Relaxed structures: Y2SbTe

One point defect at a time was put into Y2SbTe: Sb vacancy; Te-on-Sb antisite; O interstitial. The perfect cell has 28 atoms. Its lattice was held, and the atoms relaxed.

A neutral Sb vacancy in Y2SbTe (R-3m), 28-atom cell, relaxed in r2SCAN (VASP):
{"group": "R-3", "cell": {"a": 11.581, "c": 21.481}, "sites": [["Sb", "18f", 0.0502, 0.8093, 0.6667], ["Te", "3b", 0, 0, 0.5], ["Te", "18f", 0.0452, 0.8073, 0.1673], ["Y", "6c", 0, 0, 0.2551], ["Y", "18f", 0.0461, 0.8104, 0.9199], ["Y", "18f", 0.0491, 0.81, 0.4124]]}

A neutral Sb vacancy in Y2SbTe (R-3m), 28-atom cell, relaxed in PBEsol (VASP):
{"group": "R-3", "cell": {"a": 11.43, "c": 21.135}, "sites": [["Sb", "18f", 0.0502, 0.2407, 0.6669], ["Te", "3b", 0, 0, 0.5], ["Te", "18f", 0.0447, 0.2383, 0.1674], ["Y", "6c", 0, 0, 0.2538], ["Y", "18f", 0.0454, 0.2353, 0.9191], ["Y", "18f", 0.049, 0.2389, 0.4132]]}

A neutral Te-on-Sb antisite in Y2SbTe (R-3m), 28-atom cell, relaxed in r2SCAN (VASP):
{"group": "R-3", "cell": {"a": 11.581, "c": 21.481}, "sites": [["Sb", "18f", 0.0479, 0.8094, 0.6666], ["Te", "3a", 0, 0, 0], ["Te", "3b", 0, 0, 0.5], ["Te", "18f", 0.0483, 0.8114, 0.1659], ["Y", "6c", 0, 0, 0.2549], ["Y", "18f", 0.0484, 0.8097, 0.4124], ["Y", "18f", 0.0487, 0.8054, 0.9198]]}

A neutral Te-on-Sb antisite in Y2SbTe (R-3m), 28-atom cell, relaxed in PBEsol (VASP):
{"group": "R-3", "cell": {"a": 11.43, "c": 21.135}, "sites": [["Sb", "18f", 0.0479, 0.2384, 0.6665], ["Te", "3a", 0, 0, 0], ["Te", "3b", 0, 0, 0.5], ["Te", "18f", 0.0483, 0.237, 0.166], ["Y", "6c", 0, 0, 0.2539], ["Y", "18f", 0.0482, 0.2388, 0.4134], ["Y", "18f", 0.0486, 0.2424, 0.9191]]}

A neutral O interstitial in Y2SbTe (R-3m), 28-atom cell, relaxed in r2SCAN (VASP):
{"group": "R3", "cell": {"a": 11.581, "c": 21.481}, "sites": [["O", "3a", 0, 0, 0.1597], ["Sb", "3a", 0, 0, 0.3], ["Sb", "9b", 0.0546, 0.8139, 0.955], ["Sb", "9b", 0.1424, 0.4247, 0.2807], ["Te", "3a", 0, 0, 0.7832], ["Te", "9b", 0.0394, 0.7978, 0.4541], ["Te", "9b", 0.1219, 0.3958, 0.7834], ["Y", "3a", 0, 0, 0.0522], ["Y", "3a", 0, 0, 0.5367], ["Y", "9b", 0.0413, 0.8387, 0.2001], ["Y", "9b", 0.0432, 0.8082, 0.6939], ["Y", "9b", 0.1371, 0.4283, 0.0334], ["Y", "9b", 0.1552, 0.4323, 0.5425]]}

A neutral O interstitial in Y2SbTe (R-3m), 28-atom cell, relaxed in PBEsol (VASP):
{"group": "R3", "cell": {"a": 11.43, "c": 21.135}, "sites": [["O", "3a", 0, 0, 0.983], ["Sb", "3a", 0, 0, 0.843], ["Sb", "9b", 0.0508, 0.2423, 0.5291], ["Sb", "9b", 0.1475, 0.7226, 0.8545], ["Te", "3a", 0, 0, 0.36], ["Te", "9b", 0.06, 0.2706, 0.0258], ["Te", "9b", 0.1301, 0.7053, 0.3553], ["Y", "3a", 0, 0, 0.0916], ["Y", "3a", 0, 0, 0.607], ["Y", "9b", 0.0409, 0.2375, 0.7749], ["Y", "9b", 0.0574, 0.2339, 0.2678], ["Y", "9b", 0.1418, 0.7096, 0.1154], ["Y", "9b", 0.1708, 0.7085, 0.6096]]}
